Sc2Ti2SiGe (Imma)

Sc2Ti2SiGe was built from ScTiSi (P4/nmm) by replacing 50% of the Si by Ge in an ordered pattern.

We optimised the atoms and lattice with plane-wave r2SCAN in our DFT code, keeping the symmetry. For comparison we relaxed it with the hybrid HSE06 (our DFT code), PBEsol (our DFT code) and the machine-learned potential PET-OMat-S.

Computing times, on virtual CPUs of a shared AMD EPYC server
Method | k-points | One run
r2SCAN (our DFT code) | 6×6×6 | 85 s on 1 CPU
r2SCAN (VASP) | 6×6×6 | not given
PBEsol (our DFT code) | 6×6×6 | 66 s on 1 CPU
r2SCAN+SOC (our DFT code) | 6×6×6 | 2.2 min on 4 CPUs
HSE06 (our DFT code) | 6×6×6 | 77 s on 8 CPUs
PET-OMat-S | n/a | under 1 s on 1 CPU
One run is the wall time to compute the 12-atom cell from scratch, at fixed geometry with those k-points, plus any analysis of its bands, orbitals and charges, which differs between methods.

HSE06 tends to make a metal's bands too wide and its moments too large, so a GGA is often nearer to measurement. The density of states is a broadened average over interpolated bands, and can be 20% or more from the value at the Fermi level itself.

data_Sc2Ti2SiGe
_symmetry_space_group_name_H-M 'Imma'
_symmetry_Int_Tables_number 74
_cell_length_a 5.504
_cell_length_b 5.504
_cell_length_c 14.504
_cell_angle_alpha 90
_cell_angle_beta 90
_cell_angle_gamma 90
loop_
_atom_site_label
_atom_site_fract_x
_atom_site_fract_y
_atom_site_fract_z
Ge1 0 0.75 0.1316
Si1 0 0.25 0.3715
Sc1 0 0.25 0.6713
Sc2 0 0.25 0.1724
Ti1 0.2512 0 0

Property | r2SCAN | HSE06 | PBEsol | PET-OMat-S
Formation energy (eV/atom) | −0.777 | −0.784 | −0.759 | −0.703
Volume per atom (Å³) | 18.31 | 18.25 | 17.79 | 18.41
Bulk modulus (GPa) | n/a | 110 | 107 | 95
Density of states within 0.4 eV of E_F (states/eV per atom) | 0.79 | 0.56 | 0.91 | n/a
Shear modulus (GPa) | n/a | 65 | n/a | 52
Debye temperature from elasticity (K) | n/a | 487 | n/a | 435

It has no band gap in r2SCAN, and the states at the Fermi level are mainly Ti d and Sc d. It has none in HSE06 either. r2SCAN in the program GPAW has no result, as it didn't converge within the allowed steps.

At 0 K, r2SCAN finds no imaginary vibration at the zone centre.